Crystal record: HfSn2S2Se4 (P3m1)

This crystal was built from TiSn2S2Se4 (P3m1; itself made from SnSe2 by substitution) by replacing Ti by Hf.

rev-vdW-DF2: plane-wave DFT (VASP), gave the structure

Computing times, on virtual CPUs of a shared server
Method | k-points | One run
rev-vdW-DF2 (VASP) | 10×10×2 | 3.8 min on 12 CPUs
One run is the wall time to compute the 9-atom cell from scratch, at fixed geometry with those k-points, plus any analysis of its bands, orbitals and charges, which differs between methods.

The formation energy's elemental references include the S8 molecule.

data_HfSn2S2Se4
_symmetry_space_group_name_H-M 'P3m1'
_symmetry_Int_Tables_number 156
_cell_length_a 3.761
_cell_length_b 3.761
_cell_length_c 18.15
_cell_angle_alpha 90
_cell_angle_beta 90
_cell_angle_gamma 120
loop_
_atom_site_label
_atom_site_fract_x
_atom_site_fract_y
_atom_site_fract_z
S1 0.6667 0.3333 0.2538
S2 0.3333 0.6667 0.4147
Hf1 0 0 0.6617
Se1 0.3333 0.6667 0.0939
Se2 0.6667 0.3333 0.5752
Se3 0.6667 0.3333 0.9142
Se4 0.3333 0.6667 0.7483
Sn1 0 0 0.0041
Sn2 0 0 0.3343

Hf has 6 Se at 2.68 Å.

Property | rev-vdW-DF2
Band gap (eV) | 0.29
Formation energy (eV/atom) | −0.727
Volume per atom (Å³) | 24.70